Relaxed structures: Ba2TiSnO6

One point defect at a time was put into Ba2TiSnO6: O vacancy (next to 1 Sn and 1 Ti); Sn-on-Ti antisite; Sn vacancy. The perfect cell has 40 atoms. Its lattice was held, and the atoms relaxed.

A neutral O vacancy (next to 1 Sn and 1 Ti) in Ba2TiSnO6 (Amm2), 40-atom cell, relaxed in PBEsol:
39
Lattice="0 -5.7679 5.7923 0 -5.7679 -5.7923 8.0361 5.7679 0" pbc="T T T"
Ba 0.008 -5.768 -5.722
O 1.975 -4.293 -4.412
O 6.042 -1.502 -4.437
O 4.131 0 -2.967
O 8.002 0 -2.961
Ba 0.021 -8.586 -2.884
Sn 2.354 -5.768 -2.925
Ba 0.021 -2.949 -2.884
Ba 4.095 -2.816 -2.883
Ti 6.129 0 -2.77
O 5.95 -4.401 -1.621
O 2.021 -1.43 -1.49
O 6.053 -1.397 -1.536
O 6.053 1.397 -1.536
O 1.968 -7.237 -1.448
O 1.968 -4.299 -1.448
Ba 0.035 -5.768 -0.06
O 4.116 -2.879 -0.087
O 7.927 -2.877 -0.076
Ba 4.071 0 -0.083
O 7.927 2.877 -0.076
Sn 2.019 -8.649 -0.031
Ba 4.128 -5.768 0.039
Sn 2.019 -2.886 -0.031
Ti 6.03 -2.843 0.146
Ti 6.03 2.843 0.146
O 2.019 -7.204 1.424
O 2.019 -4.332 1.424
O 6.042 -4.266 1.355
O 1.975 -1.475 1.38
O 5.969 -1.428 1.376
O 5.969 1.428 1.376
O 8.005 0 2.837
Sn 2.067 -5.768 2.861
Ba 4.095 -2.952 2.909
Ti 6.201 0 2.965
O 5.95 -1.367 4.172
O 2.021 -4.338 4.303
O 4.116 -2.889 5.705

A neutral Sn-on-Ti antisite in Ba2TiSnO6 (Amm2), 40-atom cell, relaxed in PBEsol:
{"group": "Fmm2", "cell": {"a": 11.536, "b": 16.072, "c": 11.585}, "sites": [["Ba", "8c", 0, 0.1227, 0.6217], ["Ba", "8c", 0, 0.1228, 0.1226], ["Ba", "16e", 0.2487, 0.1225, 0.3728], ["O", "8c", 0, 0.1199, 0.3662], ["O", "8c", 0, 0.1253, 0.8702], ["O", "8d", 0.1204, 0, 0.4896], ["O", "8d", 0.1278, 0, 0.7411], ["O", "8d", 0.1287, 0, 0.2402], ["O", "8d", 0.1294, 0, 0.9979], ["O", "16e", 0.1249, 0.2487, 0.4956], ["O", "16e", 0.1251, 0.2489, 0.2455], ["O", "16e", 0.2487, 0.1208, 0.6189], ["Sn", "4a", 0, 0, 0.8709], ["Sn", "8b", 0.25, 0.25, 0.1208], ["Sn", "8c", 0, 0.2479, 0.3706], ["Ti", "4a", 0, 0, 0.3848], ["Ti", "8d", 0.2427, 0, 0.1287]]}

A neutral Sn vacancy in Ba2TiSnO6 (Amm2), 40-atom cell, spin-polarized, relaxed in PBEsol:
{"group": "Fmm2", "cell": {"a": 11.536, "b": 16.072, "c": 11.585}, "sites": [["Ba", "8c", 0, 0.1232, 0.8866], ["Ba", "8c", 0, 0.1237, 0.3628], ["Ba", "16e", 0.2369, 0.1233, 0.123], ["O", "8c", 0, 0.1259, 0.6135], ["O", "8c", 0, 0.143, 0.1156], ["O", "8d", 0.1241, 0, 0.7446], ["O", "8d", 0.1253, 0, 0.496], ["O", "8d", 0.1283, 0, 0.2506], ["O", "8d", 0.1297, 0, 0.9915], ["O", "16e", 0.1227, 0.2464, 0.742], ["O", "16e", 0.1288, 0.2472, 0.4903], ["O", "16e", 0.2499, 0.1314, 0.8667], ["Sn", "4a", 0, 0, 0.6203], ["Sn", "8d", 0.2497, 0, 0.8703], ["Ti", "8b", 0.25, 0.25, 0.3829], ["Ti", "8c", 0, 0.2434, 0.6344]]}
